Relaxed structures: Pb2Si6C7Ge

Biaxial strain was applied to Pb2Si6C7Ge in the (0001) plane. Positive strain is tensile. Indices refer to the conventional cell of the ordered crystal (P3m1). The atoms and the rest of the lattice relaxed, so that the only stress is the imposed one.

Pb2Si6C7Ge (P3m1), relaxed in rev-vdW-DF2 (VASP):
{"group": "P3m1", "cell": {"a": 3.219, "c": 24.716}, "sites": [["C", "1a", 0, 0, 0.388], ["C", "1b", "1/3", "2/3", 0.187], ["C", "1b", "1/3", "2/3", 0.5913], ["C", "1c", "2/3", "1/3", 0.0524], ["C", "1c", "2/3", "1/3", 0.2866], ["C", "1c", "2/3", "1/3", 0.49], ["C", "1c", "2/3", "1/3", 0.6929], ["Ge", "1a", 0, 0, 0.8341], ["Pb", "1a", 0, 0, 0.9953], ["Pb", "1c", "2/3", "1/3", 0.1405], ["Si", "1a", 0, 0, 0.4648], ["Si", "1b", "1/3", "2/3", 0.2616], ["Si", "1b", "1/3", "2/3", 0.6682], ["Si", "1c", "2/3", "1/3", 0.3631], ["Si", "1c", "2/3", "1/3", 0.5665], ["Si", "1c", "2/3", "1/3", 0.7697]]}

Pb2Si6C7Ge (P3m1), relaxed in LDA (CP2K):
{"group": "P3m1", "cell": {"a": 3.172, "c": 24.222}, "sites": [["C", "1a", 0, 0, 0.3868], ["C", "1b", "1/3", "2/3", 0.1839], ["C", "1b", "1/3", "2/3", 0.5919], ["C", "1c", "2/3", "1/3", 0.0531], ["C", "1c", "2/3", "1/3", 0.2846], ["C", "1c", "2/3", "1/3", 0.4897], ["C", "1c", "2/3", "1/3", 0.6944], ["Ge", "1a", 0, 0, 0.8369], ["Pb", "1a", 0, 0, 0.9972], ["Pb", "1c", "2/3", "1/3", 0.1406], ["Si", "1a", 0, 0, 0.4642], ["Si", "1b", "1/3", "2/3", 0.2593], ["Si", "1b", "1/3", "2/3", 0.6694], ["Si", "1c", "2/3", "1/3", 0.3616], ["Si", "1c", "2/3", "1/3", 0.5668], ["Si", "1c", "2/3", "1/3", 0.7716]]}

Pb2Si6C7Ge (P3m1), -1.2% biaxial strain in the (0001) plane, relaxed in rev-vdW-DF2 (VASP):
{"group": "P3m1", "cell": {"a": 3.18, "c": 24.758}, "sites": [["C", "1a", 0, 0, 0.3882], ["C", "1b", "1/3", "2/3", 0.1872], ["C", "1b", "1/3", "2/3", 0.5916], ["C", "1c", "2/3", "1/3", 0.0521], ["C", "1c", "2/3", "1/3", 0.2868], ["C", "1c", "2/3", "1/3", 0.4902], ["C", "1c", "2/3", "1/3", 0.6931], ["Ge", "1a", 0, 0, 0.8345], ["Pb", "1a", 0, 0, 0.9945], ["Pb", "1c", "2/3", "1/3", 0.1398], ["Si", "1a", 0, 0, 0.4648], ["Si", "1b", "1/3", "2/3", 0.2616], ["Si", "1b", "1/3", "2/3", 0.6683], ["Si", "1c", "2/3", "1/3", 0.3631], ["Si", "1c", "2/3", "1/3", 0.5665], ["Si", "1c", "2/3", "1/3", 0.7697]]}

Pb2Si6C7Ge (P3m1), -1.2% biaxial strain in the (0001) plane, relaxed in LDA (CP2K):
{"group": "P3m1", "cell": {"a": 3.134, "c": 24.253}, "sites": [["C", "1a", 0, 0, 0.387], ["C", "1b", "1/3", "2/3", 0.184], ["C", "1b", "1/3", "2/3", 0.5922], ["C", "1c", "2/3", "1/3", 0.0526], ["C", "1c", "2/3", "1/3", 0.2847], ["C", "1c", "2/3", "1/3", 0.4899], ["C", "1c", "2/3", "1/3", 0.6947], ["Ge", "1a", 0, 0, 0.8376], ["Pb", "1a", 0, 0, 0.9963], ["Pb", "1c", "2/3", "1/3", 0.1398], ["Si", "1a", 0, 0, 0.4642], ["Si", "1b", "1/3", "2/3", 0.2592], ["Si", "1b", "1/3", "2/3", 0.6695], ["Si", "1c", "2/3", "1/3", 0.3616], ["Si", "1c", "2/3", "1/3", 0.5668], ["Si", "1c", "2/3", "1/3", 0.7718]]}

Pb2Si6C7Ge (P3m1), -2.4% biaxial strain in the (0001) plane, relaxed in rev-vdW-DF2 (VASP) (doubtful):
{"group": "P3m1", "cell": {"a": 3.141, "c": 24.749}, "sites": [["C", "1a", 0, 0, 0.3881], ["C", "1b", "1/3", "2/3", 0.1867], ["C", "1b", "1/3", "2/3", 0.592], ["C", "1c", "2/3", "1/3", 0.0505], ["C", "1c", "2/3", "1/3", 0.2865], ["C", "1c", "2/3", "1/3", 0.4903], ["C", "1c", "2/3", "1/3", 0.6938], ["Ge", "1a", 0, 0, 0.8395], ["Pb", "1a", 0, 0, 0.9921], ["Pb", "1c", "2/3", "1/3", 0.1383], ["Si", "1a", 0, 0, 0.4648], ["Si", "1b", "1/3", "2/3", 0.2611], ["Si", "1b", "1/3", "2/3", 0.6686], ["Si", "1c", "2/3", "1/3", 0.3628], ["Si", "1c", "2/3", "1/3", 0.5666], ["Si", "1c", "2/3", "1/3", 0.7704]]}

Pb2Si6C7Ge (P3m1), -2.4% biaxial strain in the (0001) plane, relaxed in LDA (CP2K):
{"group": "P3m1", "cell": {"a": 3.096, "c": 24.23}, "sites": [["C", "1a", 0, 0, 0.3868], ["C", "1b", "1/3", "2/3", 0.1833], ["C", "1b", "1/3", "2/3", 0.5927], ["C", "1c", "2/3", "1/3", 0.0509], ["C", "1c", "2/3", "1/3", 0.2842], ["C", "1c", "2/3", "1/3", 0.4901], ["C", "1c", "2/3", "1/3", 0.6955], ["Ge", "1a", 0, 0, 0.8426], ["Pb", "1a", 0, 0, 0.9941], ["Pb", "1c", "2/3", "1/3", 0.1381], ["Si", "1a", 0, 0, 0.4642], ["Si", "1b", "1/3", "2/3", 0.2585], ["Si", "1b", "1/3", "2/3", 0.67], ["Si", "1c", "2/3", "1/3", 0.3612], ["Si", "1c", "2/3", "1/3", 0.567], ["Si", "1c", "2/3", "1/3", 0.7727]]}

Pb2Si6C7Ge (P3m1), -3.6% biaxial strain in the (0001) plane, relaxed in rev-vdW-DF2 (VASP) (doubtful):
{"group": "P3m1", "cell": {"a": 3.103, "c": 24.776}, "sites": [["C", "1a", 0, 0, 0.3881], ["C", "1b", "1/3", "2/3", 0.1864], ["C", "1b", "1/3", "2/3", 0.5922], ["C", "1c", "2/3", "1/3", 0.0495], ["C", "1c", "2/3", "1/3", 0.2863], ["C", "1c", "2/3", "1/3", 0.4904], ["C", "1c", "2/3", "1/3", 0.6941], ["Ge", "1a", 0, 0, 0.8437], ["Pb", "1a", 0, 0, 0.9904], ["Pb", "1c", "2/3", "1/3", 0.137], ["Si", "1a", 0, 0, 0.4646], ["Si", "1b", "1/3", "2/3", 0.2607], ["Si", "1b", "1/3", "2/3", 0.6687], ["Si", "1c", "2/3", "1/3", 0.3626], ["Si", "1c", "2/3", "1/3", 0.5666], ["Si", "1c", "2/3", "1/3", 0.7708]]}

Pb2Si6C7Ge (P3m1), -3.6% biaxial strain in the (0001) plane, relaxed in LDA (CP2K):
{"group": "P3m1", "cell": {"a": 3.058, "c": 24.199}, "sites": [["C", "1a", 0, 0, 0.3863], ["C", "1b", "1/3", "2/3", 0.1821], ["C", "1b", "1/3", "2/3", 0.5928], ["C", "1c", "2/3", "1/3", 0.0486], ["C", "1c", "2/3", "1/3", 0.2833], ["C", "1c", "2/3", "1/3", 0.4898], ["C", "1c", "2/3", "1/3", 0.696], ["Ge", "1a", 0, 0, 0.8532], ["Pb", "1a", 0, 0, 0.9914], ["Pb", "1c", "2/3", "1/3", 0.1358], ["Si", "1a", 0, 0, 0.4637], ["Si", "1b", "1/3", "2/3", 0.2574], ["Si", "1b", "1/3", "2/3", 0.6704], ["Si", "1c", "2/3", "1/3", 0.3604], ["Si", "1c", "2/3", "1/3", 0.567], ["Si", "1c", "2/3", "1/3", 0.7737]]}

Pb2Si6C7Ge (P3m1), -3.6% biaxial strain in the (0001) plane, other dimensions held, relaxed in rev-vdW-DF2 (VASP):
{"group": "P3m1", "cell": {"a": 3.103, "c": 24.717}, "sites": [["C", "1a", 0, 0, 0.388], ["C", "1b", "1/3", "2/3", 0.186], ["C", "1b", "1/3", "2/3", 0.5924], ["C", "1c", "2/3", "1/3", 0.0489], ["C", "1c", "2/3", "1/3", 0.2861], ["C", "1c", "2/3", "1/3", 0.4905], ["C", "1c", "2/3", "1/3", 0.6945], ["Ge", "1a", 0, 0, 0.8444], ["Pb", "1a", 0, 0, 0.9897], ["Pb", "1c", "2/3", "1/3", 0.1366], ["Si", "1a", 0, 0, 0.4647], ["Si", "1b", "1/3", "2/3", 0.2604], ["Si", "1b", "1/3", "2/3", 0.6691], ["Si", "1c", "2/3", "1/3", 0.3625], ["Si", "1c", "2/3", "1/3", 0.5669], ["Si", "1c", "2/3", "1/3", 0.7713]]}

Pb2Si6C7Ge (P3m1), -3.6% biaxial strain in the (0001) plane, other dimensions held, relaxed in LDA (CP2K):
{"group": "P3m1", "cell": {"a": 3.058, "c": 24.218}, "sites": [["C", "1a", 0, 0, 0.3863], ["C", "1b", "1/3", "2/3", 0.1822], ["C", "1b", "1/3", "2/3", 0.5928], ["C", "1c", "2/3", "1/3", 0.0488], ["C", "1c", "2/3", "1/3", 0.2834], ["C", "1c", "2/3", "1/3", 0.4898], ["C", "1c", "2/3", "1/3", 0.6959], ["Ge", "1a", 0, 0, 0.8529], ["Pb", "1a", 0, 0, 0.9917], ["Pb", "1c", "2/3", "1/3", 0.136], ["Si", "1a", 0, 0, 0.4637], ["Si", "1b", "1/3", "2/3", 0.2574], ["Si", "1b", "1/3", "2/3", 0.6702], ["Si", "1c", "2/3", "1/3", 0.3605], ["Si", "1c", "2/3", "1/3", 0.5669], ["Si", "1c", "2/3", "1/3", 0.7735]]}
